Relaxed structures: HfTiMo2C4

Films of HfTiMo2C4 with (010) faces were cut to different thicknesses. Each has the bulk's composition, and bare surfaces. Indices refer to the conventional cell of the ordered crystal (C2/m). On the hexagonal axes of the simpler crystal in which Ti and Hf aren't told apart, (010) is of the type {11-20}. The in-plane lattice was held at the bulk's, and all atoms relaxed.

The (010) surface of HfTiMo2C4 (C2/m), 4.7 Å film, relaxed in PBE:
24
Lattice="5.4436 -0.0002 0 -1.7354 10.2611 0 0 0 16.1024" pbc="T T F"
C 1.806 1.383 6.5
C -0.119 3.805 6.465
Hf 1.854 5.13 6.507
C 3.827 6.456 6.465
C 1.902 8.878 6.5
Ti 0 0 6.658
Mo 3.701 2.628 6.723
Mo 0.007 7.633 6.723
Hf 2.722 0 8.051
C 4.595 1.309 8.051
Mo 0.995 2.494 8.051
C 2.748 3.88 8.051
Ti -0.868 5.131 8.051
C 0.96 6.381 8.051
Mo 2.714 7.767 8.051
C -0.887 8.952 8.051
Ti 0 0 9.445
Mo 3.701 2.628 9.379
Mo 0.007 7.633 9.379
C 1.806 1.383 9.602
C -0.119 3.805 9.637
Hf 1.854 5.13 9.596
C 3.827 6.456 9.637
C 1.902 8.878 9.602

The (010) surface of HfTiMo2C4 (C2/m), 6.2 Å film, relaxed in PBE:
32
Lattice="5.4436 -0.0002 0 -1.7354 10.2611 0 0 0 17.6535" pbc="T T F"
C 1.891 1.433 6.475
C -0.113 3.796 6.51
Hf 1.854 5.13 6.5
C 3.821 6.465 6.51
C 1.817 8.828 6.475
Ti 0 0 6.664
Mo 3.648 2.589 6.801
Mo 0.061 7.672 6.801
Mo 0.896 2.559 7.901
Mo 2.812 7.702 7.901
Hf 2.722 0 7.986
C 4.606 1.274 8.011
C 2.747 3.852 8.022
Ti -0.868 5.131 7.987
C 0.962 6.409 8.022
C -0.897 8.987 8.011
C 1.829 1.279 9.631
C -0.03 3.856 9.643
C 3.738 6.405 9.643
C 1.879 8.982 9.631
Ti 0 0 9.666
Hf 1.854 5.13 9.667
Mo 3.68 2.572 9.752
Mo 0.029 7.689 9.752
Mo 0.928 2.542 10.852
Mo 2.78 7.719 10.852
Ti -0.868 5.131 10.989
C 4.689 1.335 11.144
C -0.981 8.926 11.144
Hf 2.722 0 11.154
C 2.685 3.697 11.179
C 1.024 6.564 11.179

The (010) surface of HfTiMo2C4 (C2/m), 7.8 Å film, relaxed in PBE:
40
Lattice="5.4436 -0.0002 0 -1.7354 10.2611 0 0 0 19.2047" pbc="T T F"
C 1.873 1.426 6.472
C -0.124 3.793 6.465
Hf 1.854 5.13 6.503
C 3.832 6.468 6.465
C 1.835 8.835 6.472
Ti 0 0 6.67
Mo 3.694 2.6 6.765
Mo 0.014 7.66 6.765
Mo 0.936 2.525 7.916
Mo 2.772 7.736 7.916
Hf 2.722 0 7.998
C 4.602 1.282 8.029
C 2.78 3.85 8.016
Ti -0.868 5.131 8.016
C 0.928 6.411 8.016
C -0.894 8.979 8.029
Ti 0 0 9.602
C 1.779 1.325 9.602
Mo 3.712 2.601 9.602
C -0.01 3.83 9.602
Hf 1.854 5.13 9.602
C 3.719 6.431 9.602
Mo -0.004 7.66 9.602
C 1.93 8.936 9.602
Hf 2.722 0 11.207
C 4.602 1.282 11.176
C 2.78 3.85 11.189
Ti -0.868 5.131 11.189
C 0.928 6.411 11.189
C -0.894 8.979 11.176
Mo 0.936 2.525 11.288
Mo 2.772 7.736 11.288
Mo 3.694 2.6 12.439
Mo 0.014 7.66 12.439
Ti 0 0 12.534
C 1.873 1.426 12.732
C -0.124 3.793 12.74
Hf 1.854 5.13 12.702
C 3.832 6.468 12.74
C 1.835 8.835 12.732
